Relaxed structures: ZnInGaTe4

Biaxial strain was applied to ZnInGaTe4 in the (001) plane. Positive strain is tensile. Indices refer to the conventional cell of the ordered crystal (C2). On the tetragonal axes of the simpler crystal in which Ga and In aren't told apart, (001) is of the type {110}. The atoms and the rest of the lattice relaxed, so that the only stress is the imposed one.

ZnInGaTe4 (C2), relaxed in WC (GPAW):
{"group": "C2", "cell": {"a": 8.44, "b": 12.12, "c": 5.968, "beta": 134.99}, "sites": [["Ga", "2a", 0, 0.5, 0], ["In", "2b", 0, 0.75, 0.5], ["Te", "4c", 0.2163, 0.3703, 0.4988], ["Te", "4c", 0.2176, 0.1297, 0.9339], ["Zn", "2a", 0, 0, 0]]}

ZnInGaTe4 (C2), -3% biaxial strain in the (001) plane, relaxed in r2SCAN (VASP):
{"group": "C2", "cell": {"a": 8.31, "b": 11.98, "c": 6.009, "beta": 133.59}, "sites": [["Ga", "2a", 0, 0.4984, 0], ["In", "2b", 0, 0.2466, 0.5], ["Te", "4c", 0.2203, 0.6306, 0.9431], ["Te", "4c", 0.2218, 0.8729, 0.5049], ["Zn", "2a", 0, 0.998, 0]]}

ZnInGaTe4 (C2), -3% biaxial strain in the (001) plane, relaxed in PBEsol (VASP):
{"group": "C2", "cell": {"a": 8.206, "b": 11.79, "c": 5.933, "beta": 133.59}, "sites": [["Ga", "2a", 0, 0.4983, 0], ["In", "2b", 0, 0.2463, 0.5], ["Te", "4c", 0.2144, 0.8703, 0.5029], ["Te", "4c", 0.2144, 0.6334, 0.9296], ["Zn", "2a", 0, 0.998, 0]]}

ZnInGaTe4 (C2), -1.5% biaxial strain in the (001) plane, relaxed in r2SCAN (VASP):
{"group": "C2", "cell": {"a": 8.438, "b": 12.165, "c": 6.028, "beta": 134.31}, "sites": [["Ga", "2a", 0, 0.4992, 0], ["In", "2b", 0, 0.2486, 0.5], ["Te", "4c", 0.2211, 0.6285, 0.9455], ["Te", "4c", 0.2236, 0.8731, 0.5046], ["Zn", "2a", 0, 0.9991, 0]]}

ZnInGaTe4 (C2), -1.5% biaxial strain in the (001) plane, relaxed in PBEsol (VASP):
{"group": "C2", "cell": {"a": 8.333, "b": 11.973, "c": 5.956, "beta": 134.32}, "sites": [["Ga", "2a", 0, 0.4993, 0], ["In", "2b", 0, 0.2484, 0.5], ["Te", "4c", 0.2153, 0.6313, 0.9321], ["Te", "4c", 0.2163, 0.8704, 0.5027], ["Zn", "2a", 0, 0.999, 0]]}

ZnInGaTe4 (C2), +1.5% biaxial strain in the (001) plane, relaxed in r2SCAN (VASP):
{"group": "C2", "cell": {"a": 8.519, "b": 12.536, "c": 6.08, "beta": 134.35}, "sites": [["Ga", "2a", 0, 0.5007, 0], ["In", "2b", 0, 0.7512, 0.5], ["Te", "4c", 0.2253, 0.3739, 0.9544], ["Te", "4c", 0.2284, 0.1248, 0.5051], ["Zn", "2a", 0, 0.0007, 0]]}

ZnInGaTe4 (C2), +1.5% biaxial strain in the (001) plane, relaxed in PBEsol (VASP):
{"group": "C2", "cell": {"a": 8.406, "b": 12.337, "c": 6.004, "beta": 134.34}, "sites": [["Ga", "2a", 0, 0.5007, 0], ["In", "2b", 0, 0.7513, 0.5], ["Te", "4c", 0.2196, 0.3713, 0.9411], ["Te", "4c", 0.2207, 0.1273, 0.5032], ["Zn", "2a", 0, 0.0009, 0]]}

ZnInGaTe4 (C2), +3% biaxial strain in the (001) plane, relaxed in r2SCAN (VASP):
{"group": "C2", "cell": {"a": 8.473, "b": 12.721, "c": 6.105, "beta": 133.72}, "sites": [["Ga", "2a", 0, 0.5011, 0], ["In", "2b", 0, 0.7519, 0.5], ["Te", "4c", 0.229, 0.3746, 0.961], ["Te", "4c", 0.2307, 0.123, 0.5065], ["Zn", "2a", 0, 0.0017, 0]]}

ZnInGaTe4 (C2), +3% biaxial strain in the (001) plane, relaxed in PBEsol (VASP):
{"group": "C2", "cell": {"a": 8.36, "b": 12.52, "c": 6.027, "beta": 133.71}, "sites": [["Ga", "2a", 0, 0.5012, 0], ["In", "2b", 0, 0.7521, 0.5], ["Te", "4c", 0.2229, 0.1254, 0.5043], ["Te", "4c", 0.2235, 0.3721, 0.9482], ["Zn", "2a", 0, 0.0018, 0]]}

ZnInGaTe4 (C2), +3% biaxial strain in the (001) plane, relaxed in WC (GPAW):
{"group": "C2", "cell": {"a": 8.341, "b": 12.484, "c": 6.014, "beta": 133.72}, "sites": [["Ga", "2a", 0, 0.5012, 0], ["In", "2b", 0, 0.7522, 0.5], ["Te", "4c", 0.2219, 0.1258, 0.5033], ["Te", "4c", 0.2233, 0.3716, 0.9469], ["Zn", "2a", 0, 0.0018, 0]]}

ZnInGaTe4 (C2), +3% biaxial strain in the (001) plane, other dimensions held, relaxed in r2SCAN (VASP):
{"group": "C2", "cell": {"a": 8.572, "b": 12.721, "c": 6.151, "beta": 134.17}, "sites": [["Ga", "2a", 0, 0.4989, 0], ["In", "2b", 0, 0.7487, 0.5], ["Te", "4c", 0.2262, 0.3769, 0.4944], ["Te", "4c", 0.2336, 0.1247, 0.9628], ["Zn", "2a", 0, 0.9992, 0]]}

ZnInGaTe4 (C2), +3% biaxial strain in the (001) plane, other dimensions held, relaxed in PBEsol (VASP) (doubtful: it relaxed to a cell whose proportions differ from the given one's by over 8%):
{"group": "C2", "cell": {"a": 8.458, "b": 12.52, "c": 6.072, "beta": 134.14}, "sites": [["Ga", "2a", 0, 0.4991, 0], ["In", "2b", 0, 0.7486, 0.5], ["Te", "4c", 0.2204, 0.3746, 0.4962], ["Te", "4c", 0.2261, 0.1272, 0.9501], ["Zn", "2a", 0, 0.9988, 0]]}
